Relaxed structures: HfZrAu2Ge4

In HfZrAu2Ge4, one Ge atom in 16 (next to 4 Au and 4 Hf) was replaced by Al or Ga. All runs used one cell of 32 atoms, in which the atoms and the lattice relaxed.

HfZrAu2Ge4 (P4mm), relaxed in vdW-DF3-opt1 (Quantum ESPRESSO):
{"group": "P4mm", "cell": {"a": 3.905, "c": 9.291}, "sites": [["Au", "2c", 0, 0.5, 0.2693], ["Ge", "1a", 0, 0, 0.4816], ["Ge", "1b", 0.5, 0.5, 0.0575], ["Ge", "2c", 0, 0.5, 0.7726], ["Hf", "1a", 0, 0, 0.001], ["Zr", "1b", 0.5, 0.5, 0.5418]]}

HfZrAu2Ge4 (P4mm), relaxed in HSE06 (our DFT code):
{"group": "P4mm", "cell": {"a": 3.905, "c": 9.402}, "sites": [["Au", "2c", 0, 0.5, 0.2698], ["Ge", "1a", 0, 0, 0.0621], ["Ge", "1b", 0.5, 0.5, 0.4777], ["Ge", "2c", 0, 0.5, 0.7718], ["Hf", "1b", 0.5, 0.5, 0.9993], ["Zr", "1a", 0, 0, 0.5431]]}

Al substituting for Ge (next to 4 Au and 4 Hf) in HfZrAu2Ge4 (P4mm), 1 in 16, relaxed in r2SCAN (our DFT code):
{"group": "I4mm", "cell": {"a": 7.847, "c": 18.705}, "sites": [["Al", "2a", 0, 0, 0.2206], ["Au", "8d", 0, 0.2479, 0.1251], ["Au", "8d", 0, 0.2524, 0.609], ["Ge", "2a", 0, 0, 0.7144], ["Ge", "4b", 0, 0.5, 0.221], ["Ge", "8c", 0.2472, 0.2472, 0.0126], ["Ge", "8d", 0, 0.2474, 0.3597], ["Ge", "8d", 0, 0.248, 0.8646], ["Hf", "8c", 0.2374, 0.2374, 0.7491], ["Zr", "2a", 0, 0, 0.4746], ["Zr", "2a", 0, 0, 0.9829], ["Zr", "4b", 0, 0.5, 0.477]]}

Al substituting for Ge (next to 4 Au and 4 Hf) in HfZrAu2Ge4 (P4mm), 1 in 16, relaxed in PBEsol (our DFT code):
{"group": "I4mm", "cell": {"a": 7.825, "c": 18.354}, "sites": [["Al", "2a", 0, 0, 0.721], ["Au", "8d", 0, 0.248, 0.6227], ["Au", "8d", 0, 0.2518, 0.1105], ["Ge", "2a", 0, 0, 0.2169], ["Ge", "4b", 0, 0.5, 0.2219], ["Ge", "8c", 0.2479, 0.2479, 0.5109], ["Ge", "8d", 0, 0.2482, 0.8604], ["Ge", "8d", 0, 0.2487, 0.3649], ["Hf", "8c", 0.2389, 0.2389, 0.2483], ["Zr", "2a", 0, 0, 0.4832], ["Zr", "2a", 0, 0, 0.9762], ["Zr", "4b", 0, 0.5, 0.4786]]}

Al substituting for Ge (next to 4 Au and 4 Hf) in HfZrAu2Ge4 (P4mm), 1 in 16, relaxed in vdW-DF3-opt1 (Quantum ESPRESSO):
{"group": "I4mm", "cell": {"a": 7.845, "c": 18.437}, "sites": [["Al", "2a", 0, 0, 0.7212], ["Au", "8d", 0, 0.2483, 0.6237], ["Au", "8d", 0, 0.2519, 0.1099], ["Ge", "2a", 0, 0, 0.2174], ["Ge", "4b", 0, 0.5, 0.2231], ["Ge", "8c", 0.2477, 0.2477, 0.5101], ["Ge", "8d", 0, 0.248, 0.8601], ["Ge", "8d", 0, 0.2484, 0.3648], ["Hf", "8c", 0.2383, 0.2383, 0.2483], ["Zr", "2a", 0, 0, 0.4835], ["Zr", "2a", 0, 0, 0.9759], ["Zr", "4b", 0, 0.5, 0.4783]]}

Al substituting for Ge (next to 4 Au and 4 Hf) in HfZrAu2Ge4 (P4mm), 1 in 16, relaxed in HSE06 (our DFT code):
{"group": "I4mm", "cell": {"a": 7.846, "c": 18.652}, "sites": [["Al", "2a", 0, 0, 0.2195], ["Au", "8d", 0, 0.2479, 0.1234], ["Au", "8d", 0, 0.252, 0.6096], ["Ge", "2a", 0, 0, 0.715], ["Ge", "4b", 0, 0.5, 0.2206], ["Ge", "8c", 0.2474, 0.2474, 0.0121], ["Ge", "8d", 0, 0.2478, 0.3607], ["Ge", "8d", 0, 0.2482, 0.865], ["Hf", "8c", 0.2378, 0.2378, 0.7493], ["Zr", "2a", 0, 0, 0.4753], ["Zr", "2a", 0, 0, 0.9826], ["Zr", "4b", 0, 0.5, 0.4775]]}

Ga substituting for Ge (next to 4 Au and 4 Hf) in HfZrAu2Ge4 (P4mm), 1 in 16, relaxed in r2SCAN (our DFT code):
{"group": "I4mm", "cell": {"a": 7.831, "c": 18.76}, "sites": [["Au", "8d", 0, 0.2489, 0.621], ["Au", "8d", 0, 0.2511, 0.1113], ["Ga", "2a", 0, 0, 0.7203], ["Ge", "2a", 0, 0, 0.2171], ["Ge", "4b", 0, 0.5, 0.2202], ["Ge", "8c", 0.2483, 0.2483, 0.5124], ["Ge", "8d", 0, 0.249, 0.3643], ["Ge", "8d", 0, 0.2491, 0.8613], ["Hf", "8c", 0.2418, 0.2418, 0.2496], ["Zr", "2a", 0, 0, 0.4812], ["Zr", "2a", 0, 0, 0.9757], ["Zr", "4b", 0, 0.5, 0.4776]]}

Ga substituting for Ge (next to 4 Au and 4 Hf) in HfZrAu2Ge4 (P4mm), 1 in 16, relaxed in PBEsol (our DFT code):
{"group": "I4mm", "cell": {"a": 7.809, "c": 18.408}, "sites": [["Au", "8d", 0, 0.2488, 0.6193], ["Au", "8d", 0, 0.2509, 0.1124], ["Ga", "2a", 0, 0, 0.7213], ["Ge", "2a", 0, 0, 0.2189], ["Ge", "4b", 0, 0.5, 0.2213], ["Ge", "8c", 0.2489, 0.2489, 0.5107], ["Ge", "8d", 0, 0.2494, 0.8618], ["Ge", "8d", 0, 0.2494, 0.3645], ["Hf", "8c", 0.2432, 0.2432, 0.2487], ["Zr", "2a", 0, 0, 0.4816], ["Zr", "2a", 0, 0, 0.9772], ["Zr", "4b", 0, 0.5, 0.479]]}

Ga substituting for Ge (next to 4 Au and 4 Hf) in HfZrAu2Ge4 (P4mm), 1 in 16, relaxed in vdW-DF3-opt1 (Quantum ESPRESSO):
{"group": "I4mm", "cell": {"a": 7.828, "c": 18.493}, "sites": [["Au", "8d", 0, 0.249, 0.12], ["Au", "8d", 0, 0.2508, 0.612], ["Ga", "2a", 0, 0, 0.2221], ["Ge", "2a", 0, 0, 0.7199], ["Ge", "4b", 0, 0.5, 0.2223], ["Ge", "8c", 0.2487, 0.2487, 0.0099], ["Ge", "8d", 0, 0.2493, 0.8645], ["Ge", "8d", 0, 0.2493, 0.3615], ["Hf", "8c", 0.2427, 0.2427, 0.7487], ["Zr", "2a", 0, 0, 0.4769], ["Zr", "2a", 0, 0, 0.9818], ["Zr", "4b", 0, 0.5, 0.4787]]}

Ga substituting for Ge (next to 4 Au and 4 Hf) in HfZrAu2Ge4 (P4mm), 1 in 16, relaxed in HSE06 (our DFT code):
{"group": "I4mm", "cell": {"a": 7.832, "c": 18.708}, "sites": [["Au", "8d", 0, 0.2489, 0.62], ["Au", "8d", 0, 0.251, 0.1114], ["Ga", "2a", 0, 0, 0.72], ["Ge", "2a", 0, 0, 0.2171], ["Ge", "4b", 0, 0.5, 0.22], ["Ge", "8c", 0.2483, 0.2483, 0.5118], ["Ge", "8d", 0, 0.249, 0.3648], ["Ge", "8d", 0, 0.2492, 0.8619], ["Hf", "8c", 0.2415, 0.2415, 0.2496], ["Zr", "2a", 0, 0, 0.4813], ["Zr", "2a", 0, 0, 0.9762], ["Zr", "4b", 0, 0.5, 0.4779]]}
